Relaxed structures: BaSrTi2O6

One point defect at a time was put into BaSrTi2O6: O vacancy (site 1 of 4); Sr-on-Ti antisite. The perfect cell has 30 atoms. Its lattice was held, and the atoms relaxed.

A neutral O vacancy (site 1 of 4) in BaSrTi2O6 (Pm), 30-atom cell, spin-polarized, relaxed in PBEsol (VASP):
29
Lattice="3.9328 0 3.9805 0 7.8603 0 -7.8655 0 3.9805" pbc="T T T"
Ba -1.965 0.043 1.725
O 0 2.041 1.703
Sr -1.976 3.858 1.731
O 0.001 5.837 1.706
O -5.897 5.8 3.601
Ti -3.933 2.013 3.692
Ti 0.028 2.016 3.69
O 1.966 1.967 3.693
O -5.925 2.062 3.692
O -1.941 2.062 3.694
O -3.933 3.94 3.693
O 0.161 3.972 3.685
Ti -3.932 5.858 3.687
Ti -0.142 5.868 3.706
O 0.036 7.823 3.693
O -3.933 7.858 3.692
O -1.968 5.8 3.793
Ba -5.901 0.043 5.659
Ba -1.967 0.049 5.682
O -3.935 2.043 5.686
O 0.002 2.042 5.68
Sr -5.889 3.86 5.652
Sr -1.966 3.87 5.681
O -4.058 5.834 5.718
O 0.125 5.835 5.654
Ti -3.961 2.016 7.675
O -4.095 3.972 7.683
Ti -3.79 5.868 7.652
O -3.97 7.823 7.673

A neutral Sr-on-Ti antisite in BaSrTi2O6 (Pm), 30-atom cell, relaxed in PBEsol (VASP):
30
Lattice="3.9328 0 3.9805 0 7.8603 0 -7.8655 0 3.9805" pbc="T T T"
O -0.645 5.67 1.331
Ba -2.009 0.114 1.686
O -0.002 2.176 1.674
Sr -2.183 3.771 1.789
Ti -0.008 2.053 3.546
Sr 0.133 5.871 3.471
Ti -3.95 1.961 3.63
Ti -3.902 5.885 3.632
O 0.096 0.226 3.701
O -1.981 2.036 3.675
O 2.035 2.108 3.66
O -4.033 3.893 3.717
O -3.923 0.003 3.761
O -5.891 1.93 3.755
O -2.116 5.769 3.811
O -5.914 5.892 3.923
O 0.02 3.77 4.052
O 2.298 5.681 4.251
Sr -5.748 3.797 5.486
Ba -1.914 0.04 5.605
Ba -5.835 0.131 5.634
Sr -1.929 3.897 5.587
O -3.907 1.992 5.697
O -4.039 5.851 5.722
O -0.024 1.931 5.773
O -0.102 5.898 5.829
O -3.711 3.932 7.525
Ti -3.737 5.956 7.486
Ti -3.932 2.118 7.597
O -3.936 7.833 7.693
